Relaxed structures: Al2NP

One point defect at a time was put into Al2NP: N vacancy; P vacancy; N-on-P antisite. The perfect cell has 28 atoms. Its lattice was held, and the atoms relaxed.

A neutral P vacancy in Al2NP (R3m), 28-atom cell, spin-polarized, relaxed in PBEsol (ABINIT):
{"group": "R3", "cell": {"a": 9.114, "c": 17.435}, "sites": [["Al", "3a", 0, 0, 0.1578], ["Al", "3a", 0, 0, 0.6297], ["Al", "9b", 0.0362, 0.194, 0.826], ["Al", "9b", 0.0448, 0.2387, 0.2959], ["Al", "9b", 0.1413, 0.7146, 0.6314], ["Al", "9b", 0.1502, 0.7283, 0.1566], ["N", "3a", 0, 0, 0.2674], ["N", "9b", 0.0476, 0.2354, 0.9353], ["N", "9b", 0.145, 0.7178, 0.2662], ["P", "9b", 0.0647, 0.2546, 0.4318], ["P", "9b", 0.1466, 0.7324, 0.7668]]}

A neutral N-on-P antisite in Al2NP (R3m), 28-atom cell, relaxed in PBEsol (ABINIT):
{"group": "R3", "cell": {"a": 9.114, "c": 17.435}, "sites": [["Al", "3a", 0, 0, 0.1571], ["Al", "3a", 0, 0, 0.6504], ["Al", "9b", 0.0402, 0.2072, 0.817], ["Al", "9b", 0.0435, 0.2378, 0.2952], ["Al", "9b", 0.1429, 0.7126, 0.6302], ["Al", "9b", 0.1499, 0.7189, 0.1613], ["N", "3a", 0, 0, 0.2663], ["N", "3a", 0, 0, 0.7707], ["N", "9b", 0.0456, 0.2299, 0.9291], ["N", "9b", 0.1474, 0.7155, 0.2716], ["P", "9b", 0.0536, 0.2438, 0.4313], ["P", "9b", 0.1401, 0.7181, 0.7661]]}

A neutral N-on-P antisite in Al2NP (R3m), 28-atom cell, relaxed in PBE (Quantum ESPRESSO):
{"group": "R3", "cell": {"a": 9.215, "c": 17.484}, "sites": [["Al", "3a", 0, 0, 0.078], ["Al", "3a", 0, 0, 0.5854], ["Al", "9b", 0.0402, 0.2072, 0.2453], ["Al", "9b", 0.0444, 0.238, 0.7242], ["Al", "9b", 0.1434, 0.7124, 0.059], ["Al", "9b", 0.1494, 0.7189, 0.5892], ["N", "3a", 0, 0, 0.1993], ["N", "3a", 0, 0, 0.6948], ["N", "9b", 0.0455, 0.2294, 0.3577], ["N", "9b", 0.1471, 0.7156, 0.6998], ["P", "9b", 0.0535, 0.244, 0.8605], ["P", "9b", 0.1405, 0.7185, 0.1951]]}
